Computed properties of BaSr2TiWO8 (R3m)

This crystal was derived from Ba3TiMoO8 (R3m; itself made from Ba3Nb2O8 by substitution) by replacing 66.7% of the Ba by Sr in an ordered pattern, then replacing Mo by W.

How was it computed?
Structure relaxed by PBEsol in the program VASP. Also run on that structure: the hybrid HSE06 (VASP). Relaxed separately: the machine-learned potential PET-OMAD-S.

Computing times, on virtual CPUs of a shared server
Method | k-points | One run
PBEsol (VASP) | 6×6×6 | not given
r2SCAN (GPAW) | 6×6×6 | 14 min on 8 CPUs
HSE06 (VASP) | 3×3×3 | not given
PET-OMAD-S | n/a | under 1 s on 1 CPU
One run is the wall time to compute the 13-atom cell from scratch, at fixed geometry with those k-points, plus any analysis of its bands, orbitals and charges, which differs between methods.

A machine-learned potential finds that this structure, once disturbed, distorts and gains at least 6 meV per atom. Spin-orbit coupling is left out of the properties listed below, though the crystal holds W.

What does the calculation predict?
Band gap (eV): PBEsol gives 3.46, HSE06 gives 4.86
Formation energy (eV/atom): PBEsol gives −2.880
Volume per atom (Å³): PBEsol gives 15.53, PET-OMAD-S gives 15.53

In PBEsol the gap is indirect; the valence edge is mainly O p; the conduction edge is mainly W d and O p.

What is known of its stability?
At 0 K, PET-OMAD-S finds it unstable, with imaginary vibration at the zone centre (down to 73i cm⁻¹).

Where are the atoms?
The crystal is trigonal (R3m). Its primitive cell in extended XYZ format, in Å:
13
Lattice="2.919 5.0559 0 2.919 -5.0559 0 -2.919 -1.6853 -6.8414" pbc="T T T"
O 1.437 0.83 -2.044
O 0 -1.66 -2.044
O 1.482 -4.226 -2.044
O 1.469 -2.522 -4.752
O 2.919 -0.011 -4.752
O 1.45 2.533 -4.752
O 0 0 -6.588
O 2.919 -1.685 -0.393
Ti 0 -3.371 -5.424
W 2.919 1.685 -1.511
Sr 2.919 -1.685 -6.586
Sr 2.919 -1.685 -2.858
Ba 0 0 -4.142

Ti has 4 O at 1.81 to 1.82 Å; W has 4 O at 1.76 to 1.79 Å.